Relaxed structures from a DFT study of As on O's site in Si2ON2 (Cmc21)

They can include metastable forms and reference structures, such as a clean host or a free molecule. Learned potentials proposed many of the starting structures, and made any amorphous part.

A periodic cell (AsN32O15Si32, charge +1), relaxed in HSE06:
80
Lattice="8.8846 -5.5009 0 -8.8846 -5.5009 0 0 -5.5009 -9.712" pbc="T T T"
Si -2.993 -12.857 -9.687
Si -1.544 -10.183 -9.682
Si -2.856 -7.449 -9.691
Si 6.978 -10.124 -9.562
O 4.451 -12.639 -9.53
O -4.545 -12.452 -9.51
O 0.036 -9.912 -9.443
N 1.946 -11.763 -8.969
N -6.326 -8.997 -8.964
N 2.54 -9.005 -8.958
N 1.859 -6.259 -8.992
N -1.988 -11.683 -8.929
N 6.84 -11.66 -8.89
N -2.445 -8.925 -8.921
N 6.012 -8.905 -8.892
Si 1.556 -11.895 -7.294
Si -1.583 -11.833 -7.26
Si -5.975 -9.131 -7.278
Si -2.838 -9.079 -7.252
Si 2.815 -9.122 -7.262
Si 1.531 -6.354 -7.3
Si 5.88 -9.038 -7.181
Si -1.618 -6.297 -7.233
O -0.02 -12.242 -7.081
O -4.405 -9.441 -7.031
O -0.046 -6.613 -7.039
O 4.353 -9.421 -6.831
N -6.921 -10.365 -6.553
N 1.88 -10.375 -6.551
N 2.506 -13.125 -6.548
N -2.541 -13.032 -6.489
N -1.894 -10.309 -6.498
N 6.901 -10.27 -6.519
N -2.51 -7.56 -6.498
N 2.438 -7.602 -6.546
Si 1.584 -10.228 -4.865
Si -6.006 -7.491 -4.878
Si 2.874 -7.461 -4.884
Si 1.585 -4.727 -4.877
Si -1.561 -4.633 -4.851
Si -1.537 -10.143 -4.826
Si -2.873 -7.395 -4.833
Si 6.017 -7.371 -4.809
O 0.034 -9.857 -4.551
O -4.451 -7.139 -4.591
O 4.433 -7.099 -4.599
O 0.022 -4.375 -4.646
N 1.935 -11.761 -4.149
N -6.353 -9.007 -4.12
N 2.553 -8.995 -4.144
N -2.439 -8.884 -4.069
N 6.472 -8.863 -4.073
N 1.935 -6.239 -4.123
N -1.99 -6.125 -4.086
N -1.952 -11.625 -4.038
Si 2.98 -9.113 -2.491
Si -7.223 -6.402 -2.473
Si 1.566 -6.391 -2.456
Si -2.871 -9.018 -2.426
Si -1.593 -6.294 -2.422
Si 7.385 -6.282 -2.388
Si 2.893 -3.673 -2.447
Si -2.766 -3.522 -2.41
O 0.073 -12.025 -2.158
O -4.404 -9.469 -2.185
O 4.549 -9.291 -2.192
O -0.022 -6.651 -2.243
N 2.258 -10.474 -1.735
N -6.412 -7.691 -1.687
N 2.474 -7.652 -1.7
N 1.982 -4.908 -1.675
N -1.865 -10.223 -1.602
N -2.555 -7.518 -1.645
N 6.494 -7.525 -1.625
N -1.901 -4.79 -1.644
As -0.083 -9.01 -0.445
Si -7.097 -4.773 -0.111
Si 2.887 -7.472 -0.036
Si 1.6 -4.744 -0.006
Si 2.827 -1.991 -0.017

A periodic cell (AsN32O15Si32, net moment 1 μB), relaxed in HSE06:
80
Lattice="8.8846 -5.5009 0 -8.8846 -5.5009 0 0 -5.5009 -9.712" pbc="T T T"
Si -1.578 -10.226 -9.7
Si 1.581 -10.23 -9.701
Si -7.084 -10.147 -9.71
Si 7.088 -10.144 -9.709
O -4.529 -12.492 -9.552
O 4.529 -12.491 -9.556
As 0.001 -14.345 -9.468
O 0.002 -9.953 -9.43
N -6.974 -11.697 -8.964
N 6.972 -11.694 -8.965
N -6.015 -8.991 -8.964
N 6.019 -8.987 -8.964
N -2.008 -11.723 -8.946
N 2.009 -11.726 -8.945
N -2.485 -8.957 -8.947
N 2.487 -8.961 -8.948
Si -1.574 -11.865 -7.287
Si 1.575 -11.869 -7.285
Si -5.895 -9.092 -7.258
Si -2.813 -9.093 -7.261
Si 2.815 -9.095 -7.262
Si 5.897 -9.088 -7.259
Si -1.571 -6.308 -7.291
Si 1.569 -6.312 -7.29
O 0 -12.202 -7.058
O -0.001 -6.589 -7.01
O -4.356 -9.422 -6.879
O 4.358 -9.419 -6.879
N -2.525 -13.086 -6.535
N 2.525 -13.09 -6.534
N -6.884 -10.319 -6.549
N -1.877 -10.338 -6.533
N 1.883 -10.342 -6.534
N 6.886 -10.314 -6.548
N -2.46 -7.572 -6.535
N 2.457 -7.575 -6.533
Si -1.56 -10.188 -4.852
Si 1.563 -10.192 -4.852
Si -6.018 -7.44 -4.856
Si -2.87 -7.434 -4.87
Si 2.87 -7.436 -4.869
Si 6.018 -7.436 -4.857
Si -1.579 -4.689 -4.881
Si 1.58 -4.692 -4.882
O 0.001 -4.396 -4.681
O 0.003 -9.858 -4.562
O -4.443 -7.13 -4.616
O 4.444 -7.127 -4.618
N -1.945 -11.696 -4.107
N 1.944 -11.701 -4.107
N -6.429 -8.94 -4.106
N -2.498 -8.943 -4.113
N 2.504 -8.947 -4.115
N 6.431 -8.935 -4.105
N -1.962 -6.188 -4.105
N 1.96 -6.192 -4.104
Si -2.933 -9.088 -2.458
Si 2.935 -9.091 -2.459
Si -1.577 -6.37 -2.435
Si 1.576 -6.375 -2.434
Si -7.298 -6.325 -2.431
Si 7.3 -6.32 -2.431
Si -2.802 -3.6 -2.435
Si 2.804 -3.604 -2.436
O 0.001 -12.009 -2.183
O -4.504 -9.376 -2.223
O 4.507 -9.373 -2.22
O -0.001 -6.711 -2.235
N -2.111 -10.372 -1.674
N 2.116 -10.376 -1.676
N -6.487 -7.626 -1.664
N -2.529 -7.597 -1.671
N 2.527 -7.602 -1.67
N 6.487 -7.621 -1.665
N -1.919 -4.861 -1.666
N 1.922 -4.866 -1.667
Si -2.981 -7.428 -0.006
Si 2.981 -7.43 -0.006
Si -2.812 -1.947 -0.011
Si 2.812 -1.95 -0.01

A periodic cell (AsN32O15Si32, charge -1), relaxed in HSE06:
80
Lattice="8.8846 -5.5009 0 -8.8846 -5.5009 0 0 -5.5009 -9.712" pbc="T T T"
Si -1.584 -10.223 -9.702
Si 1.582 -10.222 -9.702
Si -7.167 -10.12 -9.698
Si 7.167 -10.121 -9.697
O -4.508 -12.484 -9.555
O 4.508 -12.481 -9.558
O -0.001 -9.932 -9.444
As 0 -14.429 -9.062
N -6.96 -11.7 -8.975
N 6.961 -11.702 -8.975
N -5.992 -9.002 -8.99
N -2.499 -8.955 -8.956
N 2.496 -8.954 -8.957
N 5.992 -9.004 -8.99
N -1.996 -11.724 -8.949
N 1.995 -11.724 -8.949
Si -1.572 -11.861 -7.288
Si 1.572 -11.861 -7.288
Si -5.911 -9.092 -7.283
Si -2.824 -9.083 -7.269
Si 2.823 -9.082 -7.269
Si 5.91 -9.093 -7.283
Si -1.565 -6.297 -7.309
Si 1.564 -6.296 -7.309
O 0 -12.104 -6.987
O 0 -6.586 -7.003
O -4.366 -9.387 -6.885
O 4.365 -9.387 -6.886
N -2.509 -13.094 -6.541
N 2.508 -13.093 -6.54
N -6.838 -10.339 -6.53
N -1.916 -10.34 -6.535
N 1.915 -10.339 -6.536
N 6.837 -10.34 -6.529
N -2.443 -7.573 -6.537
N 2.443 -7.572 -6.537
Si -1.568 -10.193 -4.861
Si 1.568 -10.193 -4.861
Si -6.019 -7.443 -4.866
Si -2.863 -7.437 -4.876
Si 2.863 -7.436 -4.876
Si 6.019 -7.444 -4.867
Si -1.585 -4.697 -4.886
Si 1.585 -4.696 -4.886
O 0 -4.402 -4.702
O 0 -9.87 -4.591
O -4.441 -7.135 -4.637
O 4.442 -7.135 -4.636
N -1.955 -11.698 -4.11
N 1.955 -11.697 -4.109
N -6.432 -8.938 -4.105
N -2.492 -8.945 -4.114
N 2.491 -8.944 -4.115
N 6.431 -8.939 -4.105
N -1.962 -6.193 -4.1
N 1.962 -6.192 -4.1
Si 2.909 -9.096 -2.45
Si -2.911 -9.097 -2.45
Si -1.578 -6.37 -2.431
Si 1.577 -6.37 -2.43
Si -7.3 -6.324 -2.429
Si 7.299 -6.324 -2.43
Si -2.82 -3.602 -2.438
Si 2.819 -3.601 -2.438
O 0 -12.071 -2.207
O -4.49 -9.392 -2.239
O 4.488 -9.391 -2.239
O -0.001 -6.686 -2.233
N -2.071 -10.368 -1.677
N 2.07 -10.367 -1.678
N -6.459 -7.618 -1.673
N -2.533 -7.593 -1.682
N 2.532 -7.592 -1.681
N 6.459 -7.619 -1.673
N -1.932 -4.859 -1.667
N 1.93 -4.858 -1.667
Si -2.962 -7.445 -0.011
Si 2.962 -7.444 -0.011
Si -2.833 -1.935 -0.014
Si 2.832 -1.934 -0.014

A periodic cell (AsN32O15Si32, charge +1, net moment 2 μB), relaxed in HSE06:
80
Lattice="8.8846 -5.5009 0 -8.8846 -5.5009 0 0 -5.5009 -9.712" pbc="T T T"
O -4.502 -12.554 -9.504
O 4.502 -12.544 -9.515
O -0.005 -9.917 -9.447
As -0.003 -14.248 -9.278
N -6.969 -11.712 -8.965
N 6.969 -11.72 -8.965
N -6.185 -8.959 -8.964
N -2.497 -8.963 -8.953
N 2.484 -8.959 -8.956
N 6.188 -8.961 -8.964
N -1.984 -11.711 -8.949
N 1.981 -11.708 -8.949
Si -1.578 -11.842 -7.277
Si 1.576 -11.838 -7.278
Si -2.843 -9.094 -7.271
Si 2.838 -9.089 -7.276
Si -1.57 -6.33 -7.279
Si 1.569 -6.327 -7.28
Si -5.954 -9.083 -7.244
Si 5.951 -9.089 -7.245
O -0.001 -12.15 -7.035
O -4.403 -9.424 -6.969
O 4.398 -9.423 -6.978
O 0 -6.632 -7.031
N -2.508 -13.084 -6.532
N 2.508 -13.078 -6.531
N -6.927 -10.317 -6.548
N -1.918 -10.331 -6.526
N 1.914 -10.326 -6.529
N 6.921 -10.322 -6.544
N -2.485 -7.575 -6.539
N 2.487 -7.571 -6.538
Si -1.565 -10.181 -4.852
Si 1.562 -10.178 -4.855
Si -6.015 -7.429 -4.854
Si -2.874 -7.43 -4.869
Si 2.873 -7.425 -4.868
Si 6.013 -7.433 -4.856
Si -1.574 -4.685 -4.867
Si 1.569 -4.681 -4.87
O -0.002 -9.849 -4.58
O -4.444 -7.112 -4.616
O 4.443 -7.11 -4.616
O -0.003 -4.366 -4.645
N -1.939 -11.697 -4.111
N 1.94 -11.691 -4.109
N -6.406 -8.939 -4.11
N -2.505 -8.94 -4.111
N 2.501 -8.936 -4.114
N 6.398 -8.943 -4.109
N -1.95 -6.192 -4.111
N 1.947 -6.187 -4.11
Si -2.916 -9.084 -2.458
Si 2.911 -9.076 -2.459
Si -1.572 -6.357 -2.441
Si 1.567 -6.354 -2.442
Si -7.309 -6.345 -2.445
Si 7.31 -6.348 -2.446
Si -2.838 -3.606 -2.439
Si 2.834 -3.603 -2.441
O 0 -12.078 -2.172
O -4.478 -9.401 -2.194
O 4.472 -9.394 -2.191
O -0.002 -6.701 -2.207
N -2.039 -10.361 -1.687
N 2.037 -10.355 -1.69
N -6.438 -7.608 -1.676
N -2.514 -7.592 -1.675
N 2.51 -7.587 -1.673
N 6.443 -7.613 -1.677
N -1.936 -4.855 -1.673
N 1.927 -4.85 -1.675
Si -2.945 -7.402 -0.02
Si 2.944 -7.397 -0.02
Si -7.092 -4.708 -0.023
Si -1.577 -4.71 0
Si 1.567 -4.708 -0.001
Si 7.095 -4.714 -0.02
Si -2.834 -1.969 -0.018
Si 2.832 -1.966 -0.016

A periodic cell (AsN32O15Si32, charge +3), relaxed in DD-RSH-CAM:
80
Lattice="8.8846 -5.5009 0 -8.8846 -5.5009 0 0 -5.5009 -9.712" pbc="T T T"
Si -2.865 -12.954 -9.656
Si 2.928 -12.88 -9.697
Si -6.654 -10.277 -9.695
Si -1.56 -10.228 -9.682
Si 1.581 -10.208 -9.676
Si 6.996 -10.198 -9.669
Si -2.824 -7.493 -9.703
O 4.504 -12.633 -9.528
O 0.006 -9.95 -9.489
N 2.578 -14.401 -8.89
N -6.779 -11.704 -8.897
N -1.961 -11.731 -8.923
N 1.994 -11.696 -8.913
N 6.946 -11.698 -8.946
N -2.454 -8.969 -8.93
N 2.49 -8.96 -8.908
N 6.229 -8.96 -8.868
Si 1.567 -11.836 -7.25
Si -2.832 -9.097 -7.26
Si -1.545 -6.33 -7.258
Si -1.564 -11.871 -7.249
Si 2.838 -9.092 -7.225
Si 5.945 -9.103 -7.176
Si -5.965 -9.049 -7.182
Si 1.615 -6.313 -7.232
O 0.003 -12.162 -7.065
O 0.036 -6.558 -7.137
O -4.403 -9.346 -7.018
O 4.393 -9.387 -6.941
N -2.488 -13.103 -6.49
N 2.486 -13.062 -6.479
N -1.952 -10.363 -6.517
N 6.904 -10.352 -6.499
N -6.884 -10.316 -6.494
N 1.921 -10.333 -6.494
N -2.427 -7.593 -6.517
N 2.468 -7.581 -6.487
Si -1.57 -10.213 -4.867
Si -2.873 -7.433 -4.874
Si 1.554 -10.179 -4.834
Si 6.006 -7.461 -4.832
Si -6.015 -7.412 -4.819
Si 2.874 -7.427 -4.835
Si -1.565 -4.7 -4.842
Si 1.577 -4.68 -4.836
O -0.017 -9.915 -4.599
O -4.434 -7.164 -4.609
O 4.445 -7.187 -4.589
O 0.002 -4.447 -4.625
N -1.967 -11.706 -4.088
N 1.973 -11.663 -4.051
N -2.509 -8.959 -4.123
N 6.434 -8.954 -4.071
N -6.445 -8.91 -4.074
N 2.448 -8.919 -4.072
N -1.966 -6.21 -4.07
N 2 -6.165 -4.067
Si -3 -9.099 -2.53
Si 2.928 -9.026 -2.454
Si 7.313 -6.397 -2.458
Si -7.3 -6.314 -2.407
Si -1.514 -6.305 -2.442
Si 1.628 -6.309 -2.414
Si -2.84 -3.611 -2.42
Si 2.777 -3.56 -2.42
O 4.473 -9.327 -2.184
O -4.512 -9.235 -2.17
O 0.043 -6.587 -2.171
O -0.006 -11.86 -2.14
N -2.102 -10.356 -1.694
N 2.111 -10.334 -1.624
N -2.188 -7.778 -1.596
N -6.525 -7.602 -1.623
N 2.48 -7.583 -1.632
N 6.49 -7.629 -1.645
N -2.005 -4.898 -1.629
N 1.99 -4.838 -1.626
As -0.514 -9.032 -1.516
O -4.427 -7.142 -0.003
Si 2.884 -2.023 -0.004

A periodic cell (AsN32O15Si32, charge +2, net moment 1 μB), relaxed in DD-RSH-CAM:
80
Lattice="8.8846 -5.5009 0 -8.8846 -5.5009 0 0 -5.5009 -9.712" pbc="T T T"
O -4.446 -12.763 -9.493
O 4.438 -12.708 -9.512
O -0.009 -9.946 -9.502
N -2.352 -14.406 -8.915
N 2.46 -14.439 -8.927
As -0.231 -14.241 -8.866
N -6.85 -11.74 -8.934
N -1.993 -11.686 -8.923
N 1.961 -11.713 -8.932
N 6.876 -11.734 -8.94
N -2.474 -8.964 -8.938
N 2.445 -8.986 -8.937
Si 1.572 -11.813 -7.257
Si -2.873 -9.079 -7.272
Si 2.871 -9.097 -7.279
Si -1.575 -6.351 -7.27
Si 1.586 -6.352 -7.257
Si -1.587 -11.795 -7.248
O 4.462 -9.351 -7.153
Si -6.019 -9.077 -7.219
Si 6.026 -9.076 -7.212
O -4.454 -9.341 -7.094
O 0.007 -6.603 -7.137
O -0.008 -11.99 -7.015
N -2.445 -13.086 -6.503
N 2.43 -13.095 -6.504
N -6.912 -10.351 -6.517
N -2.015 -10.328 -6.491
N 2.018 -10.345 -6.496
N 6.923 -10.347 -6.516
N -2.466 -7.59 -6.512
N 2.478 -7.602 -6.519
Si -2.877 -7.444 -4.852
Si 2.877 -7.447 -4.856
Si -1.573 -10.186 -4.843
Si 1.571 -10.196 -4.85
Si -6.027 -7.448 -4.843
Si 6.025 -7.443 -4.838
Si -1.569 -4.704 -4.841
Si 1.572 -4.705 -4.845
O -4.452 -7.185 -4.653
O 0.001 -9.916 -4.65
O 4.45 -7.188 -4.648
O 0.002 -4.441 -4.648
N -1.967 -11.691 -4.088
N 1.967 -11.695 -4.083
N -6.426 -8.948 -4.091
N -2.467 -8.934 -4.082
N 2.467 -8.94 -4.095
N 6.427 -8.945 -4.091
N -1.988 -6.193 -4.089
N 1.983 -6.199 -4.093
Si 2.901 -9.06 -2.464
Si -2.895 -9.076 -2.444
Si -7.315 -6.372 -2.439
Si 7.307 -6.363 -2.44
Si -1.571 -6.343 -2.435
Si 1.564 -6.347 -2.439
Si -2.852 -3.605 -2.434
Si 2.853 -3.614 -2.436
O -0.002 -12.051 -2.178
O -4.456 -9.35 -2.203
O 4.455 -9.351 -2.208
O -0.004 -6.626 -2.221
N -2.036 -10.37 -1.678
N 2.052 -10.368 -1.677
N -6.442 -7.623 -1.659
N -2.461 -7.602 -1.654
N 2.452 -7.607 -1.66
N 6.438 -7.618 -1.661
N -1.985 -4.863 -1.655
N 1.975 -4.867 -1.658
Si -2.876 -7.39 -0.021
Si 2.87 -7.409 -0.018
Si -6.874 -4.807 -0.036
Si 7.157 -4.805 -0.043
Si -1.576 -4.701 0
Si 1.553 -4.726 -0.004
Si -2.879 -2.005 -0.013
Si 2.869 -2.047 -0.013

A periodic cell (AsN32O15Si32, charge +1), relaxed in DD-RSH-CAM:
80
Lattice="8.8846 -5.5009 0 -8.8846 -5.5009 0 0 -5.5009 -9.712" pbc="T T T"
Si -2.986 -12.866 -9.686
Si -1.55 -10.194 -9.68
Si -2.848 -7.463 -9.691
O 4.46 -12.707 -9.567
Si 6.944 -10.135 -9.564
O -4.543 -12.522 -9.547
O 0.031 -9.98 -9.479
N 2.538 -14.484 -8.951
N 1.985 -11.753 -8.954
N -6.977 -11.746 -8.978
N -2.02 -11.677 -8.916
N 6.796 -11.656 -8.877
N 2.499 -8.996 -8.945
N -2.41 -8.92 -8.909
N 6.037 -8.898 -8.877
Si 1.561 -11.883 -7.291
Si -1.588 -11.826 -7.257
Si -5.978 -9.116 -7.272
Si 2.803 -9.107 -7.257
Si 1.538 -6.338 -7.297
Si -2.832 -9.07 -7.249
Si 5.882 -9.029 -7.175
Si -1.622 -6.288 -7.232
O -0.019 -12.169 -7.112
O -4.404 -9.367 -7.066
O -0.044 -6.536 -7.088
O 4.346 -9.349 -6.865
N 2.471 -13.129 -6.533
N -2.505 -13.043 -6.475
N -6.884 -10.369 -6.537
N 1.915 -10.379 -6.536
N -1.933 -10.318 -6.484
N 6.863 -10.282 -6.501
N -2.467 -7.567 -6.484
N 2.398 -7.604 -6.529
Si 1.587 -10.234 -4.862
Si -6.009 -7.496 -4.873
Si 2.869 -7.467 -4.879
Si 1.587 -4.734 -4.872
Si -1.546 -10.158 -4.822
Si -2.864 -7.409 -4.83
Si 6.022 -7.387 -4.806
Si -1.568 -4.65 -4.845
O 0.017 -4.449 -4.682
O 0.029 -9.927 -4.591
O -4.445 -7.212 -4.631
O 4.437 -7.167 -4.637
N 1.975 -11.748 -4.133
N -6.393 -8.994 -4.105
N 2.519 -8.985 -4.128
N -2.411 -8.884 -4.056
N 6.505 -8.863 -4.061
N 1.97 -6.229 -4.105
N -2.018 -6.127 -4.07
N -1.981 -11.627 -4.026
Si 2.979 -9.101 -2.488
Si -7.217 -6.384 -2.467
Si -2.874 -9.012 -2.425
Si 1.57 -6.383 -2.448
Si -1.591 -6.294 -2.415
Si 7.383 -6.282 -2.387
Si 2.877 -3.658 -2.442
Si -2.763 -3.52 -2.408
O -0.017 -6.594 -2.262
O 0.076 -11.952 -2.194
O -4.418 -9.397 -2.217
O 4.549 -9.223 -2.234
N 2.305 -10.477 -1.724
N -6.454 -7.691 -1.674
N 2.455 -7.654 -1.686
N 2.009 -4.913 -1.661
N -1.905 -10.239 -1.596
N -2.528 -7.528 -1.634
N 6.531 -7.54 -1.612
N -1.938 -4.803 -1.631
As -0.092 -9.073 -0.46
Si -7.051 -4.775 -0.109
Si 2.89 -7.474 -0.032
Si 1.6 -4.753 -0.002
Si 2.821 -2.002 -0.016

A periodic cell (AsN32O15Si32, net moment 1 μB), relaxed in DD-RSH-CAM:
80
Lattice="8.8846 -5.5009 0 -8.8846 -5.5009 0 0 -5.5009 -9.712" pbc="T T T"
Si -7.032 -10.159 -9.71
Si -1.581 -10.238 -9.697
Si 1.582 -10.24 -9.698
Si 7.035 -10.156 -9.71
O -4.533 -12.561 -9.591
O 4.533 -12.56 -9.594
As 0.001 -14.4 -9.502
O 0.001 -10.018 -9.468
N -6.923 -11.69 -8.947
N -2.037 -11.718 -8.935
N 2.037 -11.721 -8.934
N 6.922 -11.688 -8.947
N -6.03 -8.977 -8.945
N -2.447 -8.953 -8.935
N 2.449 -8.955 -8.935
N 6.033 -8.975 -8.945
Si -1.577 -11.859 -7.285
Si 1.578 -11.862 -7.285
Si -2.8 -9.083 -7.257
Si 2.801 -9.085 -7.257
Si -1.576 -6.297 -7.285
Si 1.576 -6.3 -7.285
Si -5.893 -9.081 -7.248
Si 5.895 -9.078 -7.248
O 0 -12.139 -7.097
O 0 -6.516 -7.059
O -4.348 -9.351 -6.911
O 4.35 -9.35 -6.912
N -2.491 -13.094 -6.52
N 2.491 -13.097 -6.52
N 1.918 -10.352 -6.519
N -6.847 -10.326 -6.53
N -1.914 -10.349 -6.518
N 6.849 -10.323 -6.53
N -2.417 -7.579 -6.516
N 2.416 -7.582 -6.515
Si -6.021 -7.45 -4.853
Si -2.864 -7.445 -4.864
Si 2.865 -7.446 -4.864
Si 6.022 -7.447 -4.853
Si -1.582 -4.7 -4.875
Si 1.583 -4.703 -4.875
Si -1.565 -10.2 -4.848
Si 1.568 -10.202 -4.848
O -4.442 -7.198 -4.654
O 4.443 -7.196 -4.655
O 0.001 -4.469 -4.715
O 0.002 -9.927 -4.601
N -1.979 -11.692 -4.092
N 1.98 -11.695 -4.091
N -6.466 -8.933 -4.093
N -2.468 -8.94 -4.098
N 2.472 -8.943 -4.099
N 6.467 -8.93 -4.093
N -1.995 -6.184 -4.089
N 1.994 -6.187 -4.089
Si -2.936 -9.077 -2.455
Si 2.937 -9.079 -2.455
Si -1.58 -6.363 -2.429
Si 1.58 -6.365 -2.429
Si -7.295 -6.314 -2.426
Si 7.297 -6.311 -2.426
Si -2.793 -3.589 -2.433
Si 2.795 -3.592 -2.433
O -4.51 -9.299 -2.259
O 4.512 -9.298 -2.257
O 0 -6.643 -2.263
O 0.001 -11.929 -2.216
N -2.164 -10.384 -1.667
N 2.167 -10.387 -1.668
N -6.529 -7.631 -1.651
N -2.501 -7.603 -1.659
N 2.5 -7.607 -1.658
N 6.53 -7.628 -1.652
N -1.955 -4.868 -1.653
N 1.958 -4.871 -1.653
Si -2.979 -7.433 -0.006
Si 2.98 -7.435 -0.006
Si -2.804 -1.961 -0.01
Si 2.805 -1.963 -0.01

A periodic cell (AsN32O15Si32, charge -1), relaxed in DD-RSH-CAM:
80
Lattice="8.8846 -5.5009 0 -8.8846 -5.5009 0 0 -5.5009 -9.712" pbc="T T T"
Si -1.585 -10.234 -9.7
Si 1.584 -10.234 -9.7
Si -7.125 -10.129 -9.692
Si 7.125 -10.13 -9.691
O -4.515 -12.547 -9.595
O 4.516 -12.545 -9.598
O -0.001 -9.997 -9.482
As -0.001 -14.482 -9.099
N -6.917 -11.695 -8.957
N 6.917 -11.696 -8.957
N -5.999 -8.99 -8.974
N 5.999 -8.991 -8.973
N -2.027 -11.719 -8.939
N 2.026 -11.718 -8.939
N -2.461 -8.952 -8.943
N 2.459 -8.951 -8.943
Si -1.577 -11.858 -7.289
Si 1.576 -11.858 -7.288
Si -5.91 -9.082 -7.274
Si -2.811 -9.075 -7.263
Si 2.81 -9.074 -7.264
Si 5.909 -9.083 -7.274
Si -1.568 -6.286 -7.302
Si 1.567 -6.286 -7.302
O 0 -12.049 -7.039
O 0 -6.527 -7.04
O -4.359 -9.319 -6.917
O 4.358 -9.319 -6.917
N -2.479 -13.101 -6.526
N 2.479 -13.1 -6.525
N -1.948 -10.352 -6.521
N 1.947 -10.351 -6.522
N -6.808 -10.345 -6.516
N 6.806 -10.346 -6.515
N -2.404 -7.58 -6.521
N 2.403 -7.579 -6.52
Si -1.573 -10.204 -4.858
Si 1.572 -10.204 -4.858
Si -6.022 -7.452 -4.862
Si 6.022 -7.453 -4.862
Si -2.858 -7.447 -4.872
Si 2.857 -7.446 -4.871
Si -1.588 -4.705 -4.882
Si 1.587 -4.705 -4.883
O -4.44 -7.202 -4.67
O 4.44 -7.202 -4.67
O 0 -4.472 -4.733
O 0 -9.939 -4.628
N -1.988 -11.693 -4.094
N 1.988 -11.692 -4.093
N -6.466 -8.932 -4.093
N -2.461 -8.941 -4.099
N 2.46 -8.94 -4.1
N 6.465 -8.932 -4.093
N -1.994 -6.187 -4.087
N 1.994 -6.186 -4.087
Si -2.912 -9.087 -2.447
Si 2.911 -9.086 -2.448
Si -1.582 -6.362 -2.427
Si 1.581 -6.362 -2.427
Si -7.296 -6.312 -2.424
Si 7.295 -6.312 -2.424
Si -2.812 -3.591 -2.435
Si 2.811 -3.59 -2.435
O -4.495 -9.317 -2.272
O 4.493 -9.316 -2.272
O 0 -6.619 -2.265
O 0 -11.989 -2.237
N -2.121 -10.378 -1.664
N 2.12 -10.377 -1.665
N -6.502 -7.624 -1.659
N -2.508 -7.598 -1.671
N 2.507 -7.597 -1.67
N 6.502 -7.625 -1.66
N -1.965 -4.865 -1.655
N 1.964 -4.864 -1.655
Si -2.964 -7.449 -0.01
Si 2.964 -7.447 -0.01
Si -2.823 -1.948 -0.012
Si 2.822 -1.948 -0.012

A periodic cell (AsN32O15Si32, charge +1, net moment 2 μB), relaxed in DD-RSH-CAM:
80
Lattice="8.8846 -5.5009 0 -8.8846 -5.5009 0 0 -5.5009 -9.712" pbc="T T T"
Si -1.579 -10.224 -9.709
Si 1.572 -10.222 -9.709
O 4.505 -12.614 -9.554
O -4.507 -12.623 -9.544
O -0.004 -9.988 -9.487
As -0.004 -14.292 -9.305
N -6.919 -11.704 -8.949
N -2.017 -11.707 -8.937
N 2.014 -11.704 -8.937
N 6.919 -11.709 -8.948
N -2.456 -8.958 -8.941
N 2.445 -8.955 -8.941
N 6.199 -8.952 -8.946
N -6.196 -8.948 -8.946
Si -1.581 -11.835 -7.276
Si 1.578 -11.833 -7.276
Si -2.829 -9.083 -7.268
Si 2.825 -9.08 -7.27
Si -1.576 -6.318 -7.275
Si 1.574 -6.315 -7.275
Si -5.949 -9.073 -7.235
Si 5.947 -9.076 -7.236
O -0.001 -12.088 -7.077
O -0.001 -6.554 -7.079
O -4.393 -9.351 -7.002
O 4.389 -9.351 -7.009
N -2.474 -13.091 -6.517
N 2.473 -13.087 -6.517
N -6.884 -10.325 -6.53
N -1.953 -10.341 -6.513
N 1.949 -10.338 -6.513
N 6.879 -10.33 -6.529
N -2.443 -7.583 -6.52
N 2.443 -7.579 -6.521
Si -1.57 -10.193 -4.85
Si 1.568 -10.19 -4.851
Si -6.02 -7.44 -4.851
Si -2.869 -7.441 -4.863
Si 2.867 -7.437 -4.863
Si 6.018 -7.442 -4.851
Si -1.578 -4.696 -4.865
Si 1.574 -4.693 -4.865
O -4.444 -7.184 -4.654
O 4.443 -7.182 -4.654
O -0.002 -4.442 -4.684
O -0.001 -9.921 -4.619
N -1.976 -11.69 -4.094
N 1.976 -11.686 -4.093
N -6.444 -8.932 -4.097
N -2.47 -8.935 -4.097
N 2.467 -8.932 -4.098
N 6.438 -8.936 -4.096
N -1.986 -6.185 -4.095
N 1.984 -6.182 -4.095
Si -2.917 -9.07 -2.457
Si 2.913 -9.065 -2.457
Si -7.305 -6.334 -2.439
Si -1.577 -6.349 -2.437
Si 1.571 -6.346 -2.438
Si 7.304 -6.337 -2.44
Si -2.828 -3.595 -2.437
Si 2.824 -3.593 -2.438
O 0 -11.996 -2.204
O -4.483 -9.325 -2.232
O 4.479 -9.32 -2.23
O -0.002 -6.632 -2.241
N -2.093 -10.37 -1.677
N 2.09 -10.366 -1.677
N -6.482 -7.616 -1.662
N -2.485 -7.597 -1.661
N 2.48 -7.594 -1.661
N 6.484 -7.62 -1.662
N -1.971 -4.863 -1.659
N 1.964 -4.859 -1.66
Si -2.945 -7.409 -0.018
Si 2.943 -7.405 -0.019
Si -7.036 -4.715 -0.018
Si 7.038 -4.72 -0.018
Si -2.827 -1.983 -0.015
Si 2.824 -1.981 -0.014
